BaMn4InO7 (Cmc21)

The starting structure is that of BaCo4InO7 (P63mc), with Co replaced by Mn.

Method
VASP relaxed the atoms and the lattice in PBE+U, with PBE PAW potentials (O, Mn_pv, In_d, Ba_sv_GW), a 520 eV cutoff, Gaussian smearing of 0.05 eV, U = 3.9 eV on Mn d and 4×4×2 k-points along the computed cell's own vectors. r2SCAN was run once at that geometry, with no U, from the same starting spins. The spins are collinear and spin–orbit coupling is left out, so no moment has an orbital part. An atom's moment is the part within a sphere round it, so the atoms' moments needn't add up to the cell's. In a test, such moments on V to Ni lay typically 0.2 to 0.4 μB from measured ordered moments. In a test, a search of spin orders like the one below ended with antiparallel spins for three in four known antiferromagnets, and with parallel ones for seven in eight ferromagnets.

Computing times, on virtual CPUs of a shared Intel Xeon server
Method | k-points | Work | Runs | Total CPU time
PBE+U (VASP) | 4×4×2 | 1 cell of 26 atoms, relaxed | 21 | 15 h
r2SCAN (VASP) | 4×4×2 | 1 cell of 26 atoms, fixed geometry | 1 | 88 min
A total includes any relaxation, mostly from another method's geometry, and further runs for band edges, spin states, other properties or references, whose cells and meshes can differ.

A machine-learned potential finds that the relaxed structure, once disturbed, distorts and gains about 10 meV per atom or more. In a metal, r2SCAN tends to overstate moments. The PBE+U formation energy is against the pure elements, each relaxed by the same method but with no U on Mn. It includes the fitted corrections of Wang et al. (2021) that the Materials Project uses: −0.687 eV for each O and −1.668 eV for each Mn. In a test on known compounds, such values lay typically 0.05 eV per atom from measured enthalpies, and over 0.18 in one case of ten. It doesn't show whether the crystal is stable against other compounds.

Results
Net spin moment of the 26-atom cell: PBE+U gives 0.36 μB, r2SCAN gives 0.40 μB
Formation energy: PBE+U gives −2.095 eV/atom
Volume: PBE+U gives 14.55 Å³ per atom

In PBE+U the state given has antiparallel spins that don't cancel, and no gap or one of under 0.1 eV. Its spins started with sizes of 5 μB on Mn. The crystal was first relaxed from a start with parallel spins, and two other patterns of signs were then tried at that geometry. The lower lay 29 meV per atom of Mn below the first state, so it was relaxed in its turn and is the one given. The first had parallel spins, with a net moment of 38.00 μB for this cell. An order that wasn't tried may lie lower. The relaxation kept the symmetry of the atoms and their starting spins. Any distortions of under 0.02 Å were then averaged out. The crystal started in the space group P63mc and ended in Cmc21. That change may belong to this one state at 0 K, and need not be seen in a sample.

Structure
The crystal is orthorhombic, Cmc21 (No. 36), with a = 6.412 Å, b = 11.262 Å, c = 10.478 Å. These and the sites are of the conventional cell, and the computed one has 26 atoms.

Element | Site | Position | Spin moment in PBE+U (μB) | Spin moment in r2SCAN (μB)
O | 8b | 0.2570, 0.3982, 0.4982 | 0.01 | 0.00
O | 4a | 0, 0.1699, 0.5123 | −0.02 | 0.06
O | 4a | 0, 0.0050, 0.7636 | 0.04 | 0.03
O | 8b | 0.2741, 0.2290, 0.2629 | −0.02 | −0.01
O | 4a | 0, 0.4687, 0.2044 | 0.04 | −0.03
Mn | 8b | 0.2384, 0.4053, 0.3073 | −4.32 | −4.13
Mn | 4a | 0, 0.1689, 0.3226 | 4.31 | 4.12
Mn | 4a | 0, 0.0020, 0.0671 | 4.46 | 4.30
In | 4a | 0, 0.6587, 0.1225 | 0.00 | 0.00
Ba | 4a | 0, 0.6906, 0.4940 | 0.00 | 0.00